Relaxed structures: MoN

In MoN, a fraction x of the Mo atoms was replaced by V. Every composition used one cell of 8 atoms with 4 of these sites, and the atoms and the lattice relaxed.

VMo3N4 (P-6m2), relaxed in r2SCAN (VASP):
{"group": "P-6m2", "cell": {"a": 5.676, "c": 2.791}, "sites": [["Mo", "3j", 0.0029, 0.5014, 0], ["N", "1f", "2/3", "1/3", 0.5], ["N", "3k", 0.162, 0.3239, 0.5], ["V", "1a", 0, 0, 0]]}

VMo3N4 (P-6m2), relaxed in PBEsol (VASP):
{"group": "P-6m2", "cell": {"a": 5.639, "c": 2.772}, "sites": [["Mo", "3j", 0.0026, 0.5013, 0], ["N", "1f", "2/3", "1/3", 0.5], ["N", "3k", 0.1619, 0.3238, 0.5], ["V", "1a", 0, 0, 0]]}

VMoN2 (Pmm2), relaxed in r2SCAN (VASP):
{"group": "Pmm2", "cell": {"a": 2.737, "b": 2.812, "c": 4.854}, "sites": [["Mo", "1a", 0, 0, 0.5024], ["N", "1c", 0.5, 0, 0.8423], ["N", "1d", 0.5, 0.5, 0.3239], ["V", "1b", 0, 0.5, 0.9982]]}

V3MoN4 (P-6m2), relaxed in PBEsol (VASP):
{"group": "P-6m2", "cell": {"a": 5.508, "c": 2.666}, "sites": [["Mo", "1c", "1/3", "2/3", 0], ["N", "1b", 0, 0, 0.5], ["N", "3k", 0.5047, 0.0094, 0.5], ["V", "3j", 0.3317, 0.1658, 0]]}
